Relaxed structures: InSe

The amount of Al in InSe was varied, by putting it in place of one In atom (site 2 of 2) in cells of 28, 16 and 8 atoms. In each cell the atoms and the lattice relaxed.

Al substituting for In (site 2 of 2) in InSe (R3m), 7.14% Al, relaxed in HSE06+D3 (VASP):
{"group": "R3", "cell": {"a": 10.598, "c": 25.699}, "sites": [["Al", "3a", 0, 0, 0.6848], ["In", "3a", 0, 0, 0.5799], ["In", "9b", 0.0488, 0.8102, 0.2375], ["In", "9b", 0.0522, 0.8133, 0.3459], ["In", "9b", 0.1415, 0.428, 0.6792], ["In", "9b", 0.1432, 0.4283, 0.5708], ["Se", "3a", 0, 0, 0.0619], ["Se", "3a", 0, 0, 0.8553], ["Se", "9b", 0.0448, 0.8191, 0.7255], ["Se", "9b", 0.0463, 0.8141, 0.5245], ["Se", "9b", 0.1436, 0.4279, 0.8552], ["Se", "9b", 0.1458, 0.4271, 0.0625]]}

Al substituting for In (site 2 of 2) in InSe (R3m), 7.14% Al, relaxed in rVV10 (our DFT code):
{"group": "R3", "cell": {"a": 10.862, "c": 24.975}, "sites": [["Al", "3a", 0, 0, 0.6887], ["In", "3a", 0, 0, 0.5791], ["In", "9b", 0.0488, 0.81, 0.2346], ["In", "9b", 0.0523, 0.8137, 0.3482], ["In", "9b", 0.1415, 0.4281, 0.6817], ["In", "9b", 0.1432, 0.4278, 0.5682], ["Se", "3a", 0, 0, 0.0668], ["Se", "3a", 0, 0, 0.8507], ["Se", "9b", 0.0442, 0.8193, 0.7301], ["Se", "9b", 0.0461, 0.8149, 0.5198], ["Se", "9b", 0.1434, 0.4276, 0.8502], ["Se", "9b", 0.1461, 0.427, 0.0673]]}

Al substituting for In (site 2 of 2) in InSe (R3m), 7.14% Al, relaxed in r2SCAN+D3(BJ) (our DFT code):
{"group": "R3", "cell": {"a": 10.585, "c": 25.435}, "sites": [["Al", "3a", 0, 0, 0.2577], ["In", "3a", 0, 0, 0.1517], ["In", "9b", 0.049, 0.8102, 0.8082], ["In", "9b", 0.0521, 0.8136, 0.9176], ["In", "9b", 0.1415, 0.4283, 0.251], ["In", "9b", 0.1433, 0.4283, 0.1417], ["Se", "3a", 0, 0, 0.4252], ["Se", "3a", 0, 0, 0.6349], ["Se", "9b", 0.0446, 0.8185, 0.2984], ["Se", "9b", 0.0463, 0.8147, 0.0945], ["Se", "9b", 0.1436, 0.4277, 0.4251], ["Se", "9b", 0.1459, 0.4271, 0.6353]]}

Al substituting for In (site 2 of 2) in InSe (R3m), 12.5% Al, relaxed in HSE06+D3 (VASP):
{"group": "R3m", "cell": {"a": 7.981, "c": 25.65}, "sites": [["Al", "3a", 0, 0, 0.3861], ["In", "3a", 0, 0, 0.4913], ["In", "9b", 0.167, 0.334, 0.8348], ["In", "9b", 0.1698, 0.3395, 0.7263], ["Se", "3a", 0, 0, 0.0073], ["Se", "3a", 0, 0, 0.2177], ["Se", "9b", 0.0088, 0.5044, 0.2142], ["Se", "9b", 0.0132, 0.5066, 0.0124]]}

Al substituting for In (site 2 of 2) in InSe (R3m), 12.5% Al, relaxed in rVV10 (our DFT code):
{"group": "R3m", "cell": {"a": 8.146, "c": 25.062}, "sites": [["Al", "3a", 0, 0, 0.6176], ["In", "3a", 0, 0, 0.5084], ["In", "9b", 0.0062, 0.5031, 0.6087], ["In", "9b", 0.167, 0.3341, 0.8292], ["Se", "3a", 0, 0, 0.7779], ["Se", "3a", 0, 0, 0.9973], ["Se", "9b", 0.172, 0.3441, 0.1144], ["Se", "9b", 0.1734, 0.3469, 0.3254]]}

Al substituting for In (site 2 of 2) in InSe (R3m), 12.5% Al, relaxed in r2SCAN+D3(BJ) (our DFT code):
{"group": "R3m", "cell": {"a": 7.969, "c": 25.265}, "sites": [["Al", "3a", 0, 0, 0.3843], ["In", "3a", 0, 0, 0.4911], ["In", "9b", 0.1668, 0.3336, 0.8358], ["In", "9b", 0.1699, 0.3398, 0.7258], ["Se", "3a", 0, 0, 0.0054], ["Se", "3a", 0, 0, 0.2197], ["Se", "9b", 0.0098, 0.5049, 0.2162], ["Se", "9b", 0.0123, 0.5062, 0.0105]]}

Al substituting for In (site 2 of 2) in InSe (R3m), 25% Al, relaxed in HSE06+D3 (VASP):
8
Lattice="-1.9743 3.4196 0 1.9743 3.4196 0 0 -2.2798 -17.0792" pbc="T T T"
Se 0 2.28 -15.915
Se 0 0 -12.599
In 0 2.28 -11.311
In 0 2.28 -8.526
Se 0 0 -7.227
Se 0 4.56 -3.836
Al 0 0 -2.802
In 0 0 -0.135

Al substituting for In (site 2 of 2) in InSe (R3m), 25% Al, relaxed in rVV10 (our DFT code):
8
Lattice="-2.0159 3.4916 0 2.0159 3.4916 0 0 -2.3278 -16.6459" pbc="T T T"
Se 0 2.328 -15.401
Se 0 0 -12.406
In 0 2.328 -11.082
In 0 2.328 -8.251
Se 0 0 -6.915
Se 0 4.656 -3.836
Al 0 0 -2.788
In 0 0 -0.091

Al substituting for In (site 2 of 2) in InSe (R3m), 25% Al, relaxed in r2SCAN+D3(BJ) (our DFT code):
8
Lattice="-1.9728 3.417 0 1.9728 3.417 0 0 -2.278 -16.781" pbc="T T T"
Se 0 2.278 -15.587
Se 0 0 -12.433
In 0 2.278 -11.134
In 0 2.278 -8.353
Se 0 0 -7.039
Se 0 4.556 -3.816
Al 0 0 -2.782
In 0 0 -0.12
